Relaxed structures: AgPS

Shear strain was applied to AgPS between [010] and [100]. The strain is the decrease of the right angle between them, in hundredths of a radian. Indices refer to the conventional cell of the ordered crystal (Pnma). Only the atoms relaxed in the strained cells.

AgPS (Pnma), relaxed in TM (VASP):
{"group": "Pnma", "cell": {"a": 11.976, "b": 3.449, "c": 5.843}, "sites": [["Ag", "4c", 0.1358, 0.25, 0.0766], ["P", "4c", 0.0011, 0.75, 0.6265], ["S", "4c", 0.1634, 0.75, 0.7499]]}

AgPS (Pnma), relaxed in WC (SIESTA):
{"group": "Pnma", "cell": {"a": 11.852, "b": 3.509, "c": 5.836}, "sites": [["Ag", "4c", 0.1456, 0.25, 0.0849], ["P", "4c", 0.002, 0.25, 0.3723], ["S", "4c", 0.1614, 0.75, 0.7686]]}

AgPS (Pnma), +1.5% shear strain between [010] and [100], relaxed in HSE06 (VASP):
{"group": "P2_1/c", "cell": {"a": 3.538, "b": 5.911, "c": 12.01, "beta": 90.86}, "sites": [["Ag", "4e", 0.2432, 0.0894, 0.852], ["P", "4e", 0.2494, 0.1238, 0.4984], ["S", "4e", 0.2564, 0.2352, 0.1551]]}

AgPS (Pnma), +1.5% shear strain between [010] and [100], relaxed in PBEsol (VASP):
{"group": "P2_1/c", "cell": {"a": 3.515, "b": 5.795, "c": 11.818, "beta": 90.86}, "sites": [["Ag", "4e", 0.2444, 0.0901, 0.8509], ["P", "4e", 0.2491, 0.1278, 0.4973], ["S", "4e", 0.2554, 0.2276, 0.1588]]}

AgPS (Pnma), +1.5% shear strain between [010] and [100], relaxed in r2SCAN (VASP):
{"group": "P2_1/c", "cell": {"a": 3.535, "b": 5.867, "c": 11.983, "beta": 90.86}, "sites": [["Ag", "4e", 0.2421, 0.0918, 0.8538], ["P", "4e", 0.2495, 0.126, 0.499], ["S", "4e", 0.2572, 0.2342, 0.1572]]}

AgPS (Pnma), +1.5% shear strain between [010] and [100], relaxed in TM (VASP):
{"group": "P2_1/c", "cell": {"a": 3.45, "b": 5.843, "c": 11.977, "beta": 90.86}, "sites": [["Ag", "4e", 0.2279, 0.0774, 0.8636], ["P", "4e", 0.2505, 0.1265, 0.501], ["S", "4e", 0.2677, 0.2498, 0.1632]]}

AgPS (Pnma), +1.5% shear strain between [010] and [100], relaxed in WC (SIESTA):
{"group": "P2_1/c", "cell": {"a": 3.507, "b": 5.837, "c": 11.851, "beta": 90.86}, "sites": [["Ag", "4e", 0.2351, 0.0851, 0.8543], ["P", "4e", 0.2499, 0.1277, 0.498], ["S", "4e", 0.263, 0.2315, 0.1614]]}

AgPS (Pnma), +3% shear strain between [010] and [100], relaxed in HSE06 (VASP):
{"group": "P2_1/c", "cell": {"a": 3.538, "b": 5.911, "c": 12.011, "beta": 91.72}, "sites": [["Ag", "4e", 0.2357, 0.0894, 0.8519], ["P", "4e", 0.2489, 0.1238, 0.4984], ["S", "4e", 0.2631, 0.2353, 0.1552]]}

AgPS (Pnma), +3% shear strain between [010] and [100], relaxed in PBEsol (VASP):
{"group": "P2_1/c", "cell": {"a": 3.516, "b": 5.795, "c": 11.819, "beta": 91.72}, "sites": [["Ag", "4e", 0.2388, 0.0902, 0.8508], ["P", "4e", 0.2483, 0.1278, 0.4973], ["S", "4e", 0.2609, 0.2276, 0.1588]]}

AgPS (Pnma), +3% shear strain between [010] and [100], relaxed in r2SCAN (VASP):
{"group": "P2_1/c", "cell": {"a": 3.535, "b": 5.867, "c": 11.984, "beta": 91.72}, "sites": [["Ag", "4e", 0.2353, 0.092, 0.8535], ["P", "4e", 0.2488, 0.126, 0.499], ["S", "4e", 0.2636, 0.2342, 0.1573]]}

AgPS (Pnma), +3% shear strain between [010] and [100], relaxed in TM (VASP):
{"group": "P2_1/c", "cell": {"a": 3.45, "b": 5.843, "c": 11.978, "beta": 91.72}, "sites": [["Ag", "4e", 0.2103, 0.0788, 0.8625], ["P", "4e", 0.2508, 0.1266, 0.5009], ["S", "4e", 0.2822, 0.2495, 0.1631]]}

AgPS (Pnma), +3% shear strain between [010] and [100], relaxed in WC (SIESTA):
{"group": "P2_1/c", "cell": {"a": 3.508, "b": 5.837, "c": 11.852, "beta": 91.72}, "sites": [["Ag", "4e", 0.2194, 0.0858, 0.8536], ["P", "4e", 0.2498, 0.1278, 0.4979], ["S", "4e", 0.2766, 0.2314, 0.1614]]}

AgPS (Pnma), +4.5% shear strain between [010] and [100], relaxed in HSE06 (VASP):
{"group": "P2_1/c", "cell": {"a": 3.539, "b": 5.911, "c": 12.013, "beta": 92.58}, "sites": [["Ag", "4e", 0.2286, 0.0895, 0.8518], ["P", "4e", 0.2483, 0.1238, 0.4985], ["S", "4e", 0.27, 0.2355, 0.1553]]}

AgPS (Pnma), +4.5% shear strain between [010] and [100], relaxed in PBEsol (VASP):
{"group": "P2_1/c", "cell": {"a": 3.516, "b": 5.795, "c": 11.82, "beta": 92.58}, "sites": [["Ag", "4e", 0.2324, 0.0904, 0.8506], ["P", "4e", 0.2476, 0.1278, 0.4973], ["S", "4e", 0.2669, 0.2277, 0.1589]]}

AgPS (Pnma), +4.5% shear strain between [010] and [100], relaxed in r2SCAN (VASP):
{"group": "P2_1/c", "cell": {"a": 3.535, "b": 5.867, "c": 11.986, "beta": 92.58}, "sites": [["Ag", "4e", 0.2262, 0.0919, 0.8534], ["P", "4e", 0.2483, 0.126, 0.499], ["S", "4e", 0.2714, 0.2345, 0.1574]]}

AgPS (Pnma), +4.5% shear strain between [010] and [100], relaxed in TM (VASP):
{"group": "P2_1/c", "cell": {"a": 3.45, "b": 5.843, "c": 11.979, "beta": 92.58}, "sites": [["Ag", "4e", 0.1972, 0.0802, 0.8613], ["P", "4e", 0.2508, 0.1266, 0.5007], ["S", "4e", 0.2935, 0.2492, 0.163]]}

AgPS (Pnma), +4.5% shear strain between [010] and [100], relaxed in WC (SIESTA):
{"group": "P2_1/c", "cell": {"a": 3.508, "b": 5.837, "c": 11.854, "beta": 92.58}, "sites": [["Ag", "4e", 0.2112, 0.0862, 0.8531], ["P", "4e", 0.2493, 0.1278, 0.4979], ["S", "4e", 0.2843, 0.2315, 0.1615]]}
